Relaxed structures: Ta4WRu

In Ta4WRu, every Ta atom was replaced by Ti, V or Mo. Each began in the structure of Ta4WRu, and the atoms and the lattice relaxed within its symmetry.

Ta4WRu (P4/mmm), relaxed in TPSS (VASP):
{"group": "P4/mmm", "cell": {"a": 3.204, "c": 9.797}, "sites": [["Ru", "1d", 0.5, 0.5, 0.5], ["Ta", "2g", 0, 0, 0.3392], ["Ta", "2h", 0.5, 0.5, 0.1631], ["W", "1a", 0, 0, 0]]}

Ti4WRu (P4/mmm), relaxed in PBEsol (our DFT code):
{"group": "P4/mmm", "cell": {"a": 3.114, "c": 9.533}, "sites": [["Ru", "1d", 0.5, 0.5, 0.5], ["Ti", "2g", 0, 0, 0.3461], ["Ti", "2h", 0.5, 0.5, 0.1584], ["W", "1a", 0, 0, 0]]}

Ti4WRu (P4/mmm), relaxed in TPSS (VASP):
{"group": "P4/mmm", "cell": {"a": 3.126, "c": 9.571}, "sites": [["Ru", "1d", 0.5, 0.5, 0.5], ["Ti", "2g", 0, 0, 0.3454], ["Ti", "2h", 0.5, 0.5, 0.1586], ["W", "1a", 0, 0, 0]]}

V4WRu (P4/mmm), relaxed in TPSS (VASP):
{"group": "P4/mmm", "cell": {"a": 2.996, "c": 9.056}, "sites": [["Ru", "1d", 0.5, 0.5, 0.5], ["V", "2g", 0, 0, 0.3337], ["V", "2h", 0.5, 0.5, 0.1709], ["W", "1a", 0, 0, 0]]}

Mo4WRu (P4/mmm), unstable to distortion according to a learned potential, relaxed in PBEsol (our DFT code):
{"group": "P4/mmm", "cell": {"a": 3.122, "c": 9.318}, "sites": [["Mo", "2g", 0, 0, 0.3307], ["Mo", "2h", 0.5, 0.5, 0.1697], ["Ru", "1d", 0.5, 0.5, 0.5], ["W", "1a", 0, 0, 0]]}

Mo4WRu (P4/mmm), unstable to distortion according to a learned potential, relaxed in TPSS (VASP):
{"group": "P4/mmm", "cell": {"a": 3.139, "c": 9.377}, "sites": [["Mo", "2g", 0, 0, 0.3308], ["Mo", "2h", 0.5, 0.5, 0.169], ["Ru", "1d", 0.5, 0.5, 0.5], ["W", "1a", 0, 0, 0]]}

Mo4WRu (P4/mmm), held on the lattice of Ta4WRu, relaxed in r2SCAN (our DFT code):
{"group": "P4/mmm", "cell": {"a": 3.203, "c": 9.833}, "sites": [["Mo", "2g", 0, 0, 0.3276], ["Mo", "2h", 0.5, 0.5, 0.1679], ["Ru", "1d", 0.5, 0.5, 0.5], ["W", "1a", 0, 0, 0]]}

Mo4WRu (P4/mmm), held on the lattice of Ta4WRu, relaxed in PBEsol (our DFT code):
{"group": "P4/mmm", "cell": {"a": 3.19, "c": 9.737}, "sites": [["Mo", "2g", 0, 0, 0.328], ["Mo", "2h", 0.5, 0.5, 0.1681], ["Ru", "1d", 0.5, 0.5, 0.5], ["W", "1a", 0, 0, 0]]}

Mo4WRu (P4/mmm), held on the lattice of Ta4WRu, relaxed in TPSS (VASP):
{"group": "P4/mmm", "cell": {"a": 3.204, "c": 9.797}, "sites": [["Mo", "2g", 0, 0, 0.328], ["Mo", "2h", 0.5, 0.5, 0.1673], ["Ru", "1d", 0.5, 0.5, 0.5], ["W", "1a", 0, 0, 0]]}
